Relaxed structures: Hf2Si2SO7

Shear strain was applied to Hf2Si2SO7 between [100] and [010]. The strain is the decrease of the right angle between them, in hundredths of a radian. Indices refer to the conventional cell of the ordered crystal (Cm). Only the atoms relaxed in the strained cells.

Hf2Si2SO7 (Cm), relaxed in PBE (Quantum ESPRESSO):
{"group": "Cm", "cell": {"a": 9.367, "b": 6.626, "c": 6.103, "beta": 127.18}, "sites": [["Hf", "2a", 0.0239, 0.5, 0.2803], ["Hf", "2a", 0.463, 0.5, 0.9722], ["O", "2a", 0.1868, 0.5, 0.7547], ["O", "2a", 0.3099, 0.5, 0.4901], ["O", "2a", 0.3589, 0, 0.4316], ["O", "4b", 0.0101, 0.3175, 0.9487], ["O", "4b", 0.482, 0.318, 0.2882], ["S", "2a", 0.1886, 0, 0.8706], ["Si", "2a", 0.0101, 0.5, 0.7628], ["Si", "2a", 0.4746, 0.5, 0.4639]]}

Hf2Si2SO7 (Cm), +1.8% shear strain between [100] and [010], relaxed in r2SCAN (VASP):
12
Lattice="-0.8946 3.2599 -4.7827 4.5891 -3.227 -0.0399 -4.6478 -3.3103 0.0405" pbc="T T T"
O -2.174 -2.086 -3.387
O 2.43 -1.174 -3.444
Hf -1.735 -0.011 -3.424
O 0.706 -3.26 -2.747
Si 1.743 0.03 -2.597
O 0.123 0.031 -2.445
O 2.604 -3.259 -1.206
Si 0.933 -3.269 -1.148
S -2.402 -3.326 -0.607
O 0.269 -4.467 -0.233
O 0.274 -2.066 -0.244
Hf 4.383 -3.228 -0.138

Hf2Si2SO7 (Cm), +1.8% shear strain between [100] and [010], relaxed in PBE (Quantum ESPRESSO):
12
Lattice="-0.9571 3.3045 -4.864 4.6533 -3.2711 0.0073 -4.7129 -3.3555 -0.0074" pbc="T T T"
O -2.229 -2.124 -3.457
O 2.44 -1.181 -3.466
Hf -1.799 -0.011 -3.502
O 0.749 -3.303 -2.762
Si 1.743 0.03 -2.604
O 0.104 0.031 -2.479
Si 0.941 -3.313 -1.152
O 2.626 -3.304 -1.19
S -2.467 -3.371 -0.633
O 0.258 -2.101 -0.253
O 0.253 -4.52 -0.244
Hf 4.41 -3.273 -0.129

Hf2Si2SO7 (Cm), +3.6% shear strain between [100] and [010], relaxed in r2SCAN (VASP):
12
Lattice="-0.8653 3.2512 -4.783 4.5597 -3.1854 -0.0397 -4.6772 -3.3519 0.0407" pbc="T T T"
O 2.404 -1.148 -3.455
O -2.183 -2.103 -3.379
Hf -1.736 -0.022 -3.424
O 0.675 -3.254 -2.746
Si 1.741 0.061 -2.597
O 0.121 0.064 -2.442
O 2.575 -3.248 -1.208
Si 0.904 -3.269 -1.147
S -2.43 -3.385 -0.609
O 0.242 -4.464 -0.224
O 0.249 -2.064 -0.247
Hf 4.354 -3.188 -0.14

Hf2Si2SO7 (Cm), +3.6% shear strain between [100] and [010], relaxed in PBE (Quantum ESPRESSO):
12
Lattice="-0.9273 3.2957 -4.8639 4.6236 -3.2289 0.0073 -4.7427 -3.3977 -0.0074" pbc="T T T"
O 2.415 -1.156 -3.475
Hf -1.8 -0.022 -3.501
O -2.239 -2.142 -3.45
O 0.718 -3.293 -2.762
Si 1.743 0.06 -2.605
O 0.103 0.062 -2.476
Si 0.912 -3.313 -1.151
O 2.597 -3.294 -1.192
S -2.496 -3.429 -0.635
O 0.233 -2.099 -0.256
O 0.223 -4.518 -0.237
Hf 4.38 -3.233 -0.13

Hf2Si2SO7 (Cm), +5.4% shear strain between [100] and [010], relaxed in r2SCAN (VASP):
12
Lattice="-0.8359 3.2425 -4.7832 4.5304 -3.1437 -0.0394 -4.7066 -3.3935 0.041" pbc="T T T"
O 2.379 -1.123 -3.466
O -2.194 -2.121 -3.372
Hf -1.737 -0.033 -3.423
O 0.645 -3.246 -2.744
Si 1.74 0.091 -2.598
O 0.119 0.096 -2.438
O 2.547 -3.238 -1.212
Si 0.876 -3.269 -1.145
S -2.457 -3.44 -0.612
O 0.214 -4.462 -0.215
O 0.227 -2.061 -0.249
Hf 4.324 -3.148 -0.142

Hf2Si2SO7 (Cm), +5.4% shear strain between [100] and [010], relaxed in PBE (Quantum ESPRESSO):
12
Lattice="-0.8975 3.2868 -4.8639 4.5938 -3.1867 0.0072 -4.7725 -3.4399 -0.0075" pbc="T T T"
O 2.389 -1.131 -3.485
Hf -1.801 -0.034 -3.5
O -2.251 -2.161 -3.444
O 0.687 -3.282 -2.76
Si 1.741 0.09 -2.605
O 0.101 0.093 -2.472
O 2.569 -3.286 -1.197
Si 0.884 -3.312 -1.15
S -2.523 -3.484 -0.638
O 0.212 -2.096 -0.257
O 0.195 -4.515 -0.229
Hf 4.35 -3.192 -0.132
